Computed properties of Zr3Mo2VN6 (P3m1)

This crystal was modelled from Hf3Mo2CrN6 (P3m1; itself made from MoN by substitution) by replacing Hf by Zr, then replacing Cr by V.

How was it computed?
The geometry is from PBEsol (420 eV cutoff) under symmetry constraints. Values from the machine-learned potential SevenNet-l3i5 follow a separate relaxation.

Computing times, on virtual CPUs of a shared Intel Xeon (Granite Rapids) server
Method | k-points | One run
PBEsol | 12×12×2 | 2.5 min on 2 CPUs
r2SCAN | 12×12×2 | 4.6 min on 2 CPUs
SevenNet-l3i5 | n/a | under 1 s on 1 CPU
One run is the wall time to compute the 12-atom cell from scratch, at fixed geometry with those k-points, plus any analysis of its bands, orbitals and charges, which differs between methods.

A machine-learned potential finds that this structure, once disturbed, distorts and gains at least 14 meV per atom. The spins were started parallel, and another order may lie lower.

What does the calculation predict?
Property | Method and value
Formation energy (eV/atom) | PBEsol gives −1.077, SevenNet-l3i5 gives −0.922
Spin moment per atom (μB) | PBEsol gives 0.03
Volume per atom (Å³) | PBEsol gives 10.68, SevenNet-l3i5 gives 11.19
Bulk modulus (GPa) | SevenNet-l3i5 gives 295

It has no band gap in PBEsol, and the states at the Fermi level are mainly Zr d, V d and Mo d. The hybrid HSE06 in a DFT program has no result, as its electronic state failed the program's own checks.

What is known of its stability?
At 0 K, SevenNet-l3i5 finds it unstable, with imaginary vibration in a supercell of 48 atoms (down to 124i cm⁻¹).

Where are the atoms?
data_Zr3Mo2VN6
_symmetry_space_group_name_H-M 'P3m1'
_symmetry_Int_Tables_number 156
_cell_length_a 2.945
_cell_length_b 2.945
_cell_length_c 17.063
_cell_angle_alpha 90
_cell_angle_beta 90
_cell_angle_gamma 120
loop_
_atom_site_label
_atom_site_fract_x
_atom_site_fract_y
_atom_site_fract_z
N1 0.6667 0.3333 0.0995
N2 0.3333 0.6667 0.243
N3 0.6667 0.3333 0.4046
N4 0.3333 0.6667 0.5851
N5 0.6667 0.3333 0.7447
N6 0.3333 0.6667 0.9222
V1 0 0 0.1703
Mo1 0 0 0.3258
Mo2 0 0 0.6653
Zr1 0 0 0.0087
Zr2 0 0 0.4956
Zr3 0 0 0.835